Relaxed structures: CdHgSTe

In CdHgSTe, a fraction x of the Cd atoms was replaced by Zn. Every composition used one cell of 12 atoms with 3 of these sites, and the atoms and the lattice relaxed.

ZnCd2Hg3S3Te3 (Cm), relaxed in PBEsol (our DFT code):
{"group": "Cm", "cell": {"a": 7.492, "b": 12.99, "c": 7.452, "beta": 109.54}, "sites": [["Cd", "4b", 0.4918, 0.3325, 0.4776], ["Hg", "2a", 0.0094, 0, 0.0215], ["Hg", "4b", 0.0072, 0.3356, 0.0222], ["S", "2a", 0.3801, 0, 0.1444], ["S", "4b", 0.3753, 0.3322, 0.1211], ["Te", "2a", 0.3582, 0.5, 0.622], ["Te", "4b", 0.3816, 0.1578, 0.6236], ["Zn", "2a", 0.4905, 0, 0.4732]]}

ZnCd2Hg3S3Te3 (Cm), relaxed in LDA (CP2K):
{"group": "Cm", "cell": {"a": 7.442, "b": 12.902, "c": 7.397, "beta": 109.54}, "sites": [["Cd", "4b", 0.4918, 0.3325, 0.4779], ["Hg", "2a", 0.0101, 0, 0.0223], ["Hg", "4b", 0.0074, 0.3356, 0.0232], ["S", "2a", 0.3802, 0, 0.1441], ["S", "4b", 0.3748, 0.3323, 0.1198], ["Te", "2a", 0.3575, 0.5, 0.622], ["Te", "4b", 0.3819, 0.1575, 0.6236], ["Zn", "2a", 0.4903, 0, 0.4727]]}

Zn2CdHg3S3Te3 (Cm), relaxed in PBEsol (our DFT code):
{"group": "Cm", "cell": {"a": 7.411, "b": 12.846, "c": 7.347, "beta": 109.61}, "sites": [["Cd", "2a", 0.3267, 0.5, 0.4825], ["Hg", "2a", 0.3398, 0, 0.0215], ["Hg", "4b", 0.3414, 0.3313, 0.0206], ["S", "2a", 0.2096, 0.5, 0.1208], ["S", "4b", 0.2135, 0.1657, 0.1419], ["Te", "2a", 0.2221, 0, 0.6178], ["Te", "4b", 0.1967, 0.324, 0.6164], ["Zn", "4b", 0.3243, 0.1661, 0.4747]]}
